Computed properties of NaIn2Br3 (C2/c)

This crystal was built from NaIn2I3 (Immm) by replacing I by Br, then rearranging the Na and In atoms into a pattern of space group C2.

We optimised the atoms and lattice with plane-wave HSE06 in our DFT code, keeping the symmetry. For comparison we relaxed it with r2SCAN (our DFT code) and the machine-learned potential SevenNet-l3i5.

Computing times, on virtual CPUs of a shared AMD EPYC server
Method | k-points | One run
HSE06 (our DFT code) | 4×3×4 | 57 s on 4 CPUs
HSE06 (VASP) | 2×2×2 | not given
r2SCAN (our DFT code) | 4×3×4 | 57 s on 1 CPU
SCAN (VASP) | 4×3×4 | not given
CAM-B3LYP (our DFT code) | 2×2×2 | 68 s on 1 CPU
SevenNet-l3i5 | n/a | under 1 s on 1 CPU
One run is the wall time to compute the 12-atom cell from scratch, at fixed geometry with those k-points, plus any analysis of its bands, orbitals and charges, which differs between methods. Semilocal runs correct the energies, forces and stresses of HSE06 (VASP) for a coarse k-mesh, and a single run's time leaves them out.

The formation energy's elemental references include the Br2 molecule.

data_NaIn2Br3
_symmetry_space_group_name_H-M 'C2/c'
_symmetry_Int_Tables_number 15
_cell_length_a 8.149
_cell_length_b 13.626
_cell_length_c 7.825
_cell_angle_alpha 90
_cell_angle_beta 109.03
_cell_angle_gamma 90
loop_
_atom_site_label
_atom_site_fract_x
_atom_site_fract_y
_atom_site_fract_z
Na1 0 0.083 0.75
In1 0 0.5794 0.25
In2 0 0.2471 0.25
Br1 0.2138 0.0744 0.4916
Br2 0.25 0.25 0

Property | HSE06 | r2SCAN | SevenNet-l3i5
Band gap (eV) | 2.41 | 1.81 | n/a
Formation energy (eV/atom) | −1.057 | −1.152 | −1.040
Volume per atom (Å³) | 34.22 | 32.77 | 35.33
Bulk modulus (GPa) | n/a | n/a | 12

In HSE06 the gap is indirect; the valence edge is mainly Br p and In s; the conduction edge is mainly In p. CAM-B3LYP typically makes a semiconductor's gap 2.5 eV too wide. The hybrid CAM-B3LYP in our DFT code disagrees on the band gap, giving 5.02 eV. The hybrid CAM-B3LYP in the program VASP has no result, as it failed a test of convergence.

At 0 K, PBEsol in our DFT code finds no imaginary vibration at the zone centre. In HSE06 another ordering, of space group Immm, lies 4 meV/atom lower.